Relaxed structures: ScZr2NbC4

In ScZr2NbC4, a fraction x of the Zr atoms was replaced by Ti. Every composition used one cell of 16 atoms with 4 of these sites, and the atoms and the lattice relaxed.

ScZr2NbC4 (Imma), relaxed in r2SCAN+rVV10:
{"group": "Imma", "cell": {"a": 6.543, "b": 9.225, "c": 6.537}, "sites": [["C", "4e", 0, 0.25, 0.5028], ["C", "4e", 0, 0.25, 0.9996], ["C", "8g", 0.25, 0.0002, 0.25], ["Nb", "4a", 0, 0, 0], ["Sc", "4c", 0.25, 0.25, 0.25], ["Zr", "4b", 0, 0, 0.5], ["Zr", "4d", 0.25, 0.25, 0.75]]}

ScZr2NbC4 (Imma), relaxed in HSE06:
{"group": "Imma", "cell": {"a": 6.524, "b": 9.197, "c": 6.519}, "sites": [["C", "4e", 0, 0.25, 0.5032], ["C", "4e", 0, 0.25, 0.9994], ["C", "8g", 0.25, 0.0001, 0.25], ["Nb", "4a", 0, 0, 0], ["Sc", "4c", 0.25, 0.25, 0.25], ["Zr", "4b", 0, 0, 0.5], ["Zr", "4d", 0.25, 0.25, 0.75]]}

Sc2Zr3TiNb2C8 (C2/m), relaxed in PBEsol:
{"group": "C2/m", "cell": {"a": 11.092, "b": 6.434, "c": 6.428, "beta": 125.19}, "sites": [["C", "4i", 0.2442, 0.5, 0.2429], ["C", "4i", 0.25, 0, 0.2503], ["C", "8j", 0.0007, 0.255, 0.2457], ["Nb", "2a", 0, 0, 0], ["Nb", "2d", 0, 0.5, 0.5], ["Sc", "4f", 0.25, 0.25, 0.5], ["Ti", "2b", 0, 0.5, 0], ["Zr", "2c", 0, 0, 0.5], ["Zr", "4e", 0.25, 0.25, 0]]}

Sc2Zr3TiNb2C8 (C2/m), relaxed in r2SCAN+rVV10:
{"group": "C2/m", "cell": {"a": 11.168, "b": 6.481, "c": 6.474, "beta": 125.2}, "sites": [["C", "4i", 0.2444, 0.5, 0.2425], ["C", "4i", 0.25, 0, 0.2499], ["C", "8j", 0.0005, 0.2548, 0.2457], ["Nb", "2a", 0, 0, 0], ["Nb", "2d", 0, 0.5, 0.5], ["Sc", "4f", 0.25, 0.25, 0.5], ["Ti", "2b", 0, 0.5, 0], ["Zr", "2c", 0, 0, 0.5], ["Zr", "4e", 0.25, 0.25, 0]]}

Sc2Zr3TiNb2C8 (C2/m), relaxed in HSE06:
{"group": "C2/m", "cell": {"a": 11.131, "b": 6.462, "c": 6.456, "beta": 125.22}, "sites": [["C", "4i", 0.2442, 0, 0.742], ["C", "4i", 0.25, 0.5, 0.7497], ["C", "8j", 0.0004, 0.2451, 0.7455], ["Nb", "2a", 0, 0, 0], ["Nb", "2d", 0, 0.5, 0.5], ["Sc", "4e", 0.25, 0.25, 0], ["Ti", "2c", 0, 0, 0.5], ["Zr", "2b", 0, 0.5, 0], ["Zr", "4f", 0.25, 0.25, 0.5]]}

ScZrTiNbC4 (Imma), relaxed in PBEsol:
{"group": "Imma", "cell": {"a": 6.377, "b": 8.976, "c": 6.369}, "sites": [["C", "4e", 0, 0.25, 0.0007], ["C", "4e", 0, 0.25, 0.5006], ["C", "8g", 0.25, 0.001, 0.25], ["Nb", "4a", 0, 0, 0], ["Sc", "4c", 0.25, 0.25, 0.25], ["Ti", "4b", 0, 0, 0.5], ["Zr", "4d", 0.25, 0.25, 0.75]]}

ScZrTiNbC4 (Imma), relaxed in r2SCAN+rVV10:
{"group": "Imma", "cell": {"a": 6.422, "b": 9.033, "c": 6.414}, "sites": [["C", "4e", 0, 0.25, 0.0002], ["C", "4e", 0, 0.25, 0.5012], ["C", "8g", 0.25, 0.0008, 0.25], ["Nb", "4a", 0, 0, 0], ["Sc", "4c", 0.25, 0.25, 0.25], ["Ti", "4b", 0, 0, 0.5], ["Zr", "4d", 0.25, 0.25, 0.75]]}

ScZrTiNbC4 (Imma), relaxed in HSE06:
{"group": "Imma", "cell": {"a": 6.403, "b": 8.998, "c": 6.397}, "sites": [["C", "4e", 0, 0.25, 0.5], ["C", "4e", 0, 0.25, 0.9986], ["C", "8g", 0.25, 0.0007, 0.25], ["Nb", "4b", 0, 0, 0.5], ["Sc", "4c", 0.25, 0.25, 0.25], ["Ti", "4a", 0, 0, 0], ["Zr", "4d", 0.25, 0.25, 0.75]]}

Sc2ZrTi3Nb2C8 (C2/m), relaxed in PBEsol:
{"group": "C2/m", "cell": {"a": 8.906, "b": 8.891, "c": 6.295, "beta": 134.91}, "sites": [["C", "4g", 0, 0.2512, 0], ["C", "4h", 0, 0.2454, 0.5], ["C", "4i", 0.2437, 0, 0.9872], ["C", "4i", 0.2452, 0, 0.5014], ["Nb", "4f", 0.25, 0.25, 0.5], ["Sc", "2b", 0, 0.5, 0], ["Sc", "2d", 0, 0.5, 0.5], ["Ti", "2c", 0, 0, 0.5], ["Ti", "4e", 0.25, 0.25, 0], ["Zr", "2a", 0, 0, 0]]}

Sc2ZrTi3Nb2C8 (C2/m), relaxed in r2SCAN+rVV10:
{"group": "C2/m", "cell": {"a": 8.967, "b": 8.947, "c": 6.339, "beta": 134.91}, "sites": [["C", "4g", 0, 0.2509, 0], ["C", "4h", 0, 0.2453, 0.5], ["C", "4i", 0.2434, 0, 0.9871], ["C", "4i", 0.245, 0, 0.5009], ["Nb", "4f", 0.25, 0.25, 0.5], ["Sc", "2b", 0, 0.5, 0], ["Sc", "2d", 0, 0.5, 0.5], ["Ti", "2c", 0, 0, 0.5], ["Ti", "4e", 0.25, 0.25, 0], ["Zr", "2a", 0, 0, 0]]}

Sc2ZrTi3Nb2C8 (C2/m), relaxed in HSE06:
{"group": "C2/m", "cell": {"a": 8.941, "b": 8.913, "c": 6.319, "beta": 134.91}, "sites": [["C", "4g", 0, 0.2509, 0], ["C", "4h", 0, 0.2452, 0.5], ["C", "4i", 0.243, 0, 0.9865], ["C", "4i", 0.2447, 0, 0.5007], ["Nb", "4f", 0.25, 0.25, 0.5], ["Sc", "2b", 0, 0.5, 0], ["Sc", "2d", 0, 0.5, 0.5], ["Ti", "2c", 0, 0, 0.5], ["Ti", "4e", 0.25, 0.25, 0], ["Zr", "2a", 0, 0, 0]]}

ScTi2NbC4 (Imma), relaxed in PBEsol:
{"group": "Imma", "cell": {"a": 6.222, "b": 8.791, "c": 6.24}, "sites": [["C", "4e", 0, 0.25, 0.5104], ["C", "4e", 0, 0.25, 0.988], ["C", "8g", 0.25, 0.0047, 0.75], ["Nb", "4b", 0, 0, 0.5], ["Sc", "4c", 0.25, 0.25, 0.25], ["Ti", "4a", 0, 0, 0], ["Ti", "4d", 0.25, 0.25, 0.75]]}

ScTi2NbC4 (Imma), relaxed in r2SCAN+rVV10:
{"group": "Imma", "cell": {"a": 6.264, "b": 8.845, "c": 6.281}, "sites": [["C", "4e", 0, 0.25, 0.5105], ["C", "4e", 0, 0.25, 0.9879], ["C", "8g", 0.25, 0.0048, 0.75], ["Nb", "4b", 0, 0, 0.5], ["Sc", "4c", 0.25, 0.25, 0.25], ["Ti", "4a", 0, 0, 0], ["Ti", "4d", 0.25, 0.25, 0.75]]}

ScTi2NbC4 (Imma), relaxed in HSE06:
{"group": "Imma", "cell": {"a": 6.244, "b": 8.812, "c": 6.263}, "sites": [["C", "4e", 0, 0.25, 0.5126], ["C", "4e", 0, 0.25, 0.9892], ["C", "8g", 0.25, 0.0049, 0.75], ["Nb", "4a", 0, 0, 0], ["Sc", "4c", 0.25, 0.25, 0.25], ["Ti", "4b", 0, 0, 0.5], ["Ti", "4d", 0.25, 0.25, 0.75]]}
